Relaxed structures: In4Al2As3Sb3

In In4Al2As3Sb3, every Sb atom was replaced by P or Bi. Each began in the structure of In4Al2As3Sb3, and the atoms and the lattice relaxed within its symmetry.

In4Al2As3Sb3 (P3m1), relaxed in r2SCAN:
{"group": "P3m1", "cell": {"a": 4.36, "c": 21.721}, "sites": [["Al", "1b", "1/3", "2/3", 0.3226], ["Al", "1b", "1/3", "2/3", 0.9949], ["As", "1b", "1/3", "2/3", 0.8003], ["As", "1c", "2/3", "1/3", 0.2919], ["As", "1c", "2/3", "1/3", 0.9635], ["In", "1b", "1/3", "2/3", 0.6789], ["In", "1c", "2/3", "1/3", 0.1697], ["In", "1c", "2/3", "1/3", 0.4977], ["In", "1c", "2/3", "1/3", 0.8407], ["Sb", "1b", "1/3", "2/3", 0.1178], ["Sb", "1b", "1/3", "2/3", 0.4459], ["Sb", "1c", "2/3", "1/3", 0.6272]]}

In4Al2As3Sb3 (P3m1), relaxed in PBEsol:
{"group": "P3m1", "cell": {"a": 4.345, "c": 21.591}, "sites": [["Al", "1b", "1/3", "2/3", 0.3219], ["Al", "1b", "1/3", "2/3", 0.9939], ["As", "1b", "1/3", "2/3", 0.801], ["As", "1c", "2/3", "1/3", 0.2919], ["As", "1c", "2/3", "1/3", 0.9639], ["In", "1b", "1/3", "2/3", 0.6795], ["In", "1c", "2/3", "1/3", 0.1694], ["In", "1c", "2/3", "1/3", 0.4979], ["In", "1c", "2/3", "1/3", 0.8409], ["Sb", "1b", "1/3", "2/3", 0.1175], ["Sb", "1b", "1/3", "2/3", 0.4458], ["Sb", "1c", "2/3", "1/3", 0.6273]]}

In4Al2As3P3 (P3m1), relaxed in r2SCAN:
{"group": "P3m1", "cell": {"a": 4.135, "c": 20.419}, "sites": [["Al", "1b", "1/3", "2/3", 0.0068], ["Al", "1b", "1/3", "2/3", 0.3339], ["As", "1b", "1/3", "2/3", 0.7909], ["As", "1c", "2/3", "1/3", 0.2963], ["As", "1c", "2/3", "1/3", 0.9692], ["In", "1b", "1/3", "2/3", 0.6619], ["In", "1c", "2/3", "1/3", 0.1667], ["In", "1c", "2/3", "1/3", 0.4936], ["In", "1c", "2/3", "1/3", 0.8396], ["P", "1b", "1/3", "2/3", 0.123], ["P", "1b", "1/3", "2/3", 0.4501], ["P", "1c", "2/3", "1/3", 0.6189]]}

In4Al2As3P3 (P3m1), relaxed in PBEsol:
{"group": "P3m1", "cell": {"a": 4.123, "c": 20.334}, "sites": [["Al", "1b", "1/3", "2/3", 0.0067], ["Al", "1b", "1/3", "2/3", 0.3339], ["As", "1b", "1/3", "2/3", 0.7907], ["As", "1c", "2/3", "1/3", 0.2963], ["As", "1c", "2/3", "1/3", 0.9692], ["In", "1b", "1/3", "2/3", 0.6617], ["In", "1c", "2/3", "1/3", 0.1666], ["In", "1c", "2/3", "1/3", 0.4937], ["In", "1c", "2/3", "1/3", 0.8396], ["P", "1b", "1/3", "2/3", 0.1233], ["P", "1b", "1/3", "2/3", 0.4505], ["P", "1c", "2/3", "1/3", 0.6189]]}

In4Al2As3Bi3 (P3m1), unstable to distortion according to a learned potential, relaxed in PBEsol:
{"group": "P3m1", "cell": {"a": 4.4, "c": 22.035}, "sites": [["Al", "1b", "1/3", "2/3", 0.3187], ["Al", "1b", "1/3", "2/3", 0.9905], ["As", "1b", "1/3", "2/3", 0.804], ["As", "1c", "2/3", "1/3", 0.2912], ["As", "1c", "2/3", "1/3", 0.9626], ["Bi", "1b", "1/3", "2/3", 0.1154], ["Bi", "1b", "1/3", "2/3", 0.4438], ["Bi", "1c", "2/3", "1/3", 0.6291], ["In", "1b", "1/3", "2/3", 0.6846], ["In", "1c", "2/3", "1/3", 0.1709], ["In", "1c", "2/3", "1/3", 0.4988], ["In", "1c", "2/3", "1/3", 0.8415]]}

In4Al2As3Bi3 (P3m1), held on the lattice of In4Al2As3Sb3, relaxed in r2SCAN:
{"group": "P3m1", "cell": {"a": 4.36, "c": 21.721}, "sites": [["Al", "1b", "1/3", "2/3", 0.3185], ["Al", "1b", "1/3", "2/3", 0.9906], ["As", "1b", "1/3", "2/3", 0.8042], ["As", "1c", "2/3", "1/3", 0.2914], ["As", "1c", "2/3", "1/3", 0.9632], ["Bi", "1b", "1/3", "2/3", 0.1151], ["Bi", "1b", "1/3", "2/3", 0.4434], ["Bi", "1c", "2/3", "1/3", 0.629], ["In", "1b", "1/3", "2/3", 0.6846], ["In", "1c", "2/3", "1/3", 0.1706], ["In", "1c", "2/3", "1/3", 0.4987], ["In", "1c", "2/3", "1/3", 0.8417]]}

In4Al2As3Bi3 (P3m1), held on the lattice of In4Al2As3Sb3, relaxed in PBEsol:
{"group": "P3m1", "cell": {"a": 4.345, "c": 21.591}, "sites": [["Al", "1b", "1/3", "2/3", 0.3176], ["Al", "1b", "1/3", "2/3", 0.9897], ["As", "1b", "1/3", "2/3", 0.8048], ["As", "1c", "2/3", "1/3", 0.2921], ["As", "1c", "2/3", "1/3", 0.9636], ["Bi", "1b", "1/3", "2/3", 0.115], ["Bi", "1b", "1/3", "2/3", 0.443], ["Bi", "1c", "2/3", "1/3", 0.629], ["In", "1b", "1/3", "2/3", 0.6848], ["In", "1c", "2/3", "1/3", 0.1712], ["In", "1c", "2/3", "1/3", 0.4985], ["In", "1c", "2/3", "1/3", 0.8417]]}
